Relaxed structures: Pb5SnSe6

In Pb5SnSe6, every Se atom was replaced by S or Te. Each began in the structure of Pb5SnSe6, and the atoms and the lattice relaxed within its symmetry.

Pb5SnS6 (P-3m1), relaxed in HSE06:
{"group": "P-3m1", "cell": {"a": 4.202, "c": 20.596}, "sites": [["Pb", "1a", 0, 0, 0], ["Pb", "2d", "1/3", "2/3", 0.1681], ["Pb", "2d", "1/3", "2/3", 0.6638], ["S", "2c", 0, 0, 0.2522], ["S", "2d", "1/3", "2/3", 0.4207], ["S", "2d", "1/3", "2/3", 0.9159], ["Sn", "1b", 0, 0, 0.5]]}

Pb5SnS6 (P-3m1), relaxed in PBEsol:
{"group": "P-3m1", "cell": {"a": 4.152, "c": 20.368}, "sites": [["Pb", "1a", 0, 0, 0], ["Pb", "2d", "1/3", "2/3", 0.1682], ["Pb", "2d", "1/3", "2/3", 0.6636], ["S", "2c", 0, 0, 0.2525], ["S", "2d", "1/3", "2/3", 0.4212], ["S", "2d", "1/3", "2/3", 0.9158], ["Sn", "1b", 0, 0, 0.5]]}

Pb5SnS6 (P-3m1), relaxed in r2SCAN:
{"group": "P-3m1", "cell": {"a": 4.205, "c": 20.617}, "sites": [["Pb", "1a", 0, 0, 0], ["Pb", "2d", "1/3", "2/3", 0.1681], ["Pb", "2d", "1/3", "2/3", 0.6637], ["S", "2c", 0, 0, 0.2523], ["S", "2d", "1/3", "2/3", 0.4209], ["S", "2d", "1/3", "2/3", 0.9159], ["Sn", "1b", 0, 0, 0.5]]}

Pb5SnTe6 (P-3m1), relaxed in PBEsol:
{"group": "P-3m1", "cell": {"a": 4.536, "c": 22.269}, "sites": [["Pb", "1a", 0, 0, 0], ["Pb", "2d", "1/3", "2/3", 0.168], ["Pb", "2d", "1/3", "2/3", 0.6638], ["Sn", "1b", 0, 0, 0.5], ["Te", "2c", 0, 0, 0.2522], ["Te", "2d", "1/3", "2/3", 0.4208], ["Te", "2d", "1/3", "2/3", 0.9159]]}

Pb5SnS6 (P-3m1), held on the lattice of Pb5SnSe6, relaxed in HSE06:
{"group": "P-3m1", "cell": {"a": 4.345, "c": 21.306}, "sites": [["Pb", "1a", 0, 0, 0], ["Pb", "2d", "1/3", "2/3", 0.1679], ["Pb", "2d", "1/3", "2/3", 0.6642], ["S", "2c", 0, 0, 0.2519], ["S", "2d", "1/3", "2/3", 0.4201], ["S", "2d", "1/3", "2/3", 0.916], ["Sn", "1b", 0, 0, 0.5]]}

Pb5SnS6 (P-3m1), held on the lattice of Pb5SnSe6, relaxed in PBEsol:
{"group": "P-3m1", "cell": {"a": 4.294, "c": 21.069}, "sites": [["Pb", "1a", 0, 0, 0], ["Pb", "2d", "1/3", "2/3", 0.168], ["Pb", "2d", "1/3", "2/3", 0.6641], ["S", "2c", 0, 0, 0.2521], ["S", "2d", "1/3", "2/3", 0.4205], ["S", "2d", "1/3", "2/3", 0.916], ["Sn", "1b", 0, 0, 0.5]]}

Pb5SnS6 (P-3m1), held on the lattice of Pb5SnSe6, relaxed in r2SCAN:
{"group": "P-3m1", "cell": {"a": 4.349, "c": 21.333}, "sites": [["Pb", "1a", 0, 0, 0], ["Pb", "2d", "1/3", "2/3", 0.1679], ["Pb", "2d", "1/3", "2/3", 0.6641], ["S", "2c", 0, 0, 0.252], ["S", "2d", "1/3", "2/3", 0.4202], ["S", "2d", "1/3", "2/3", 0.916], ["Sn", "1b", 0, 0, 0.5]]}
